Relaxed structures: Ba5SSe4

In Ba5SSe4, every Ba atom was replaced by Sr or Pb. Each began in the structure of Ba5SSe4, and the atoms and the lattice relaxed within its symmetry.

Ba5SSe4 (Immm), relaxed in HSE06 (VASP):
{"group": "Immm", "cell": {"a": 4.654, "b": 6.589, "c": 23.289}, "sites": [["Ba", "2a", 0, 0, 0], ["Ba", "4i", 0, 0, 0.2006], ["Ba", "4i", 0, 0, 0.4036], ["S", "2d", 0, 0.5, 0], ["Se", "4j", 0, 0.5, 0.1984], ["Se", "4j", 0, 0.5, 0.4005]]}

Ba5SSe4 (Immm), relaxed in PBEsol (Quantum ESPRESSO):
{"group": "Immm", "cell": {"a": 4.604, "b": 6.519, "c": 23.039}, "sites": [["Ba", "2a", 0, 0, 0], ["Ba", "4i", 0, 0, 0.2007], ["Ba", "4i", 0, 0, 0.4037], ["S", "2d", 0, 0.5, 0], ["Se", "4j", 0, 0.5, 0.1983], ["Se", "4j", 0, 0.5, 0.4003]]}

Sr5SSe4 (Immm), relaxed in PBEsol (Quantum ESPRESSO):
{"group": "Immm", "cell": {"a": 4.346, "b": 6.155, "c": 21.751}, "sites": [["S", "2d", 0, 0.5, 0], ["Se", "4j", 0, 0.5, 0.1983], ["Se", "4j", 0, 0.5, 0.4004], ["Sr", "2a", 0, 0, 0], ["Sr", "4i", 0, 0, 0.2007], ["Sr", "4i", 0, 0, 0.4039]]}

Sr5SSe4 (Immm), relaxed in r2SCAN (VASP):
{"group": "Immm", "cell": {"a": 4.405, "b": 6.237, "c": 22.043}, "sites": [["S", "2d", 0, 0.5, 0], ["Se", "4j", 0, 0.5, 0.1984], ["Se", "4j", 0, 0.5, 0.4005], ["Sr", "2a", 0, 0, 0], ["Sr", "4i", 0, 0, 0.2006], ["Sr", "4i", 0, 0, 0.4037]]}

Pb5SSe4 (Immm), relaxed in HSE06 (VASP):
{"group": "Immm", "cell": {"a": 4.329, "b": 6.13, "c": 21.669}, "sites": [["Pb", "2a", 0, 0, 0], ["Pb", "4i", 0, 0, 0.2012], ["Pb", "4i", 0, 0, 0.4041], ["S", "2d", 0, 0.5, 0], ["Se", "4j", 0, 0.5, 0.1981], ["Se", "4j", 0, 0.5, 0.4001]]}

Pb5SSe4 (Immm), relaxed in PBEsol (Quantum ESPRESSO):
{"group": "Immm", "cell": {"a": 4.281, "b": 6.063, "c": 21.417}, "sites": [["Pb", "2a", 0, 0, 0], ["Pb", "4i", 0, 0, 0.2013], ["Pb", "4i", 0, 0, 0.4043], ["S", "2d", 0, 0.5, 0], ["Se", "4j", 0, 0.5, 0.1978], ["Se", "4j", 0, 0.5, 0.3999]]}

Sr5SSe4 (Immm), held on the lattice of Ba5SSe4, relaxed in HSE06 (VASP):
{"group": "Immm", "cell": {"a": 4.654, "b": 6.589, "c": 23.289}, "sites": [["S", "2d", 0, 0.5, 0], ["Se", "4j", 0, 0.5, 0.1989], ["Se", "4j", 0, 0.5, 0.4012], ["Sr", "2a", 0, 0, 0], ["Sr", "4i", 0, 0, 0.2006], ["Sr", "4i", 0, 0, 0.4039]]}

Sr5SSe4 (Immm), held on the lattice of Ba5SSe4, relaxed in PBEsol (Quantum ESPRESSO):
{"group": "Immm", "cell": {"a": 4.604, "b": 6.519, "c": 23.039}, "sites": [["S", "2d", 0, 0.5, 0], ["Se", "4j", 0, 0.5, 0.1988], ["Se", "4j", 0, 0.5, 0.4011], ["Sr", "2a", 0, 0, 0], ["Sr", "4i", 0, 0, 0.2006], ["Sr", "4i", 0, 0, 0.404]]}

Sr5SSe4 (Immm), held on the lattice of Ba5SSe4, relaxed in r2SCAN (VASP):
{"group": "Immm", "cell": {"a": 4.665, "b": 6.605, "c": 23.34}, "sites": [["S", "2d", 0, 0.5, 0], ["Se", "4j", 0, 0.5, 0.1989], ["Se", "4j", 0, 0.5, 0.4012], ["Sr", "2a", 0, 0, 0], ["Sr", "4i", 0, 0, 0.2006], ["Sr", "4i", 0, 0, 0.4038]]}
